Relaxed structures: VAl

In VAl, every V atom was replaced by Ti, Nb or Mo. Each began in the structure of VAl, and the atoms and the lattice relaxed within its symmetry.

VAl (Cm), relaxed in r2SCAN (our DFT code):
{"group": "Cm", "cell": {"a": 9.449, "b": 3.253, "c": 5.791, "beta": 107.61}, "sites": [["Al", "2a", 0.1745, 0.5, 0.3219], ["Al", "2a", 0.1762, 0.5, 0.8435], ["Al", "2a", 0.3443, 0, 0.6646], ["V", "2a", 0.008, 0, 0.4949], ["V", "2a", 0.3622, 0, 0.1761], ["V", "2a", 0.4997, 0.5, 0.0008]]}

VAl (Cm), relaxed in PBEsol (our DFT code):
{"group": "Cm", "cell": {"a": 9.431, "b": 3.226, "c": 5.792, "beta": 107.64}, "sites": [["Al", "2a", 0.1739, 0.5, 0.3208], ["Al", "2a", 0.1754, 0.5, 0.8439], ["Al", "2a", 0.3452, 0, 0.6649], ["V", "2a", 0.0075, 0, 0.4939], ["V", "2a", 0.3638, 0, 0.1772], ["V", "2a", 0.4992, 0.5, 0.0012]]}

VAl (Cm), relaxed in BEEF-vdW (VASP):
{"group": "Cm", "cell": {"a": 9.464, "b": 3.291, "c": 5.8, "beta": 107.58}, "sites": [["Al", "2a", 0.1742, 0.5, 0.3224], ["Al", "2a", 0.1767, 0.5, 0.843], ["Al", "2a", 0.3447, 0, 0.6646], ["V", "2a", 0.0002, 0, 0.0003], ["V", "2a", 0.0084, 0, 0.4957], ["V", "2a", 0.3609, 0, 0.1757]]}

TiAl (Cm), relaxed in r2SCAN (our DFT code):
{"group": "Cm", "cell": {"a": 10.473, "b": 3.135, "c": 6.183, "beta": 107.15}, "sites": [["Al", "2a", 0.1775, 0.5, 0.3441], ["Al", "2a", 0.1847, 0.5, 0.8255], ["Al", "2a", 0.3477, 0, 0.6668], ["Ti", "2a", 0.0077, 0, 0.5025], ["Ti", "2a", 0.0088, 0, 0.9967], ["Ti", "2a", 0.3386, 0, 0.166]]}

TiAl (Cm), relaxed in PBEsol (our DFT code):
{"group": "Cm", "cell": {"a": 10.416, "b": 3.13, "c": 6.136, "beta": 106.89}, "sites": [["Al", "2a", 0.1789, 0.5, 0.8192], ["Al", "2a", 0.1819, 0.5, 0.3501], ["Al", "2a", 0.3537, 0, 0.6748], ["Ti", "2a", 0.0059, 0, 0.491], ["Ti", "2a", 0.0098, 0, 0.0063], ["Ti", "2a", 0.3348, 0, 0.1604]]}

TiAl (Cm), relaxed in BEEF-vdW (VASP):
{"group": "Cm", "cell": {"a": 10.514, "b": 3.151, "c": 6.181, "beta": 106.94}, "sites": [["Al", "2a", 0.1804, 0.5, 0.3486], ["Al", "2a", 0.1813, 0.5, 0.8209], ["Al", "2a", 0.3512, 0, 0.6719], ["Ti", "2a", 0.0066, 0, 0.4956], ["Ti", "2a", 0.0097, 0, 0.0027], ["Ti", "2a", 0.3357, 0, 0.1622]]}

NbAl (Cm), relaxed in r2SCAN (our DFT code):
{"group": "Cm", "cell": {"a": 9.631, "b": 3.699, "c": 5.901, "beta": 107.07}, "sites": [["Al", "2a", 0.1779, 0.5, 0.3402], ["Al", "2a", 0.1853, 0.5, 0.83], ["Al", "2a", 0.3444, 0, 0.6637], ["Nb", "2a", 0.0069, 0, 0.9955], ["Nb", "2a", 0.0171, 0, 0.5105], ["Nb", "2a", 0.3334, 0, 0.1619]]}

NbAl (Cm), relaxed in PBEsol (our DFT code):
{"group": "Cm", "cell": {"a": 9.598, "b": 3.667, "c": 5.874, "beta": 107.06}, "sites": [["Al", "2a", 0.1764, 0.5, 0.3369], ["Al", "2a", 0.1849, 0.5, 0.8321], ["Al", "2a", 0.3441, 0, 0.6638], ["Nb", "2a", 0.007, 0, 0.9948], ["Nb", "2a", 0.0158, 0, 0.5101], ["Nb", "2a", 0.3367, 0, 0.164]]}

NbAl (Cm), relaxed in BEEF-vdW (VASP):
{"group": "Cm", "cell": {"a": 9.674, "b": 3.704, "c": 5.927, "beta": 107.12}, "sites": [["Al", "2a", 0.1771, 0.5, 0.3388], ["Al", "2a", 0.1854, 0.5, 0.8307], ["Al", "2a", 0.344, 0, 0.6636], ["Nb", "2a", 0.0071, 0, 0.9949], ["Nb", "2a", 0.0167, 0, 0.5109], ["Nb", "2a", 0.3347, 0, 0.1629]]}

MoAl (Cm), relaxed in r2SCAN (our DFT code):
{"group": "Cm", "cell": {"a": 9.321, "b": 3.347, "c": 6.198, "beta": 109.3}, "sites": [["Al", "2a", 0.1723, 0.5, 0.8305], ["Al", "2a", 0.1756, 0.5, 0.3337], ["Al", "2a", 0.3473, 0, 0.6691], ["Mo", "2a", 0.0087, 0, 0.4953], ["Mo", "2a", 0.0091, 0, 0.0037], ["Mo", "2a", 0.3521, 0, 0.1696]]}

MoAl (Cm), relaxed in PBEsol (our DFT code):
{"group": "Cm", "cell": {"a": 9.3, "b": 3.321, "c": 6.193, "beta": 109.39}, "sites": [["Al", "2a", 0.1723, 0.5, 0.8326], ["Al", "2a", 0.1754, 0.5, 0.3313], ["Al", "2a", 0.3469, 0, 0.6687], ["Mo", "2a", 0.0085, 0, 0.0033], ["Mo", "2a", 0.0089, 0, 0.4952], ["Mo", "2a", 0.3529, 0, 0.1707]]}

MoAl (Cm), relaxed in BEEF-vdW (VASP):
{"group": "Cm", "cell": {"a": 9.365, "b": 3.369, "c": 6.23, "beta": 109.3}, "sites": [["Al", "2a", 0.1731, 0.5, 0.8313], ["Al", "2a", 0.1753, 0.5, 0.333], ["Al", "2a", 0.3466, 0, 0.6683], ["Mo", "2a", 0.009, 0, 0.0029], ["Mo", "2a", 0.0095, 0, 0.4965], ["Mo", "2a", 0.3515, 0, 0.1698]]}

MoAl (Cm), held on the lattice of VAl, relaxed in r2SCAN (our DFT code):
{"group": "Cm", "cell": {"a": 9.447, "b": 3.253, "c": 5.79, "beta": 107.61}, "sites": [["Al", "2a", 0.1729, 0.5, 0.3248], ["Al", "2a", 0.1783, 0.5, 0.8407], ["Al", "2a", 0.3416, 0, 0.6621], ["Mo", "2a", 0.0065, 0, 0.9947], ["Mo", "2a", 0.0151, 0, 0.5071], ["Mo", "2a", 0.3507, 0, 0.1724]]}

MoAl (Cm), held on the lattice of VAl, relaxed in PBEsol (our DFT code):
{"group": "Cm", "cell": {"a": 9.43, "b": 3.227, "c": 5.791, "beta": 107.64}, "sites": [["Al", "2a", 0.1725, 0.5, 0.3238], ["Al", "2a", 0.178, 0.5, 0.8413], ["Al", "2a", 0.342, 0, 0.662], ["Mo", "2a", 0.0062, 0, 0.995], ["Mo", "2a", 0.0153, 0, 0.5067], ["Mo", "2a", 0.351, 0, 0.1731]]}

MoAl (Cm), held on the lattice of VAl, relaxed in BEEF-vdW (VASP):
{"group": "Cm", "cell": {"a": 9.464, "b": 3.291, "c": 5.8, "beta": 107.58}, "sites": [["Al", "2a", 0.1726, 0.5, 0.325], ["Al", "2a", 0.179, 0.5, 0.8406], ["Al", "2a", 0.3413, 0, 0.6614], ["Mo", "2a", 0.0066, 0, 0.994], ["Mo", "2a", 0.016, 0, 0.5087], ["Mo", "2a", 0.3495, 0, 0.1721]]}
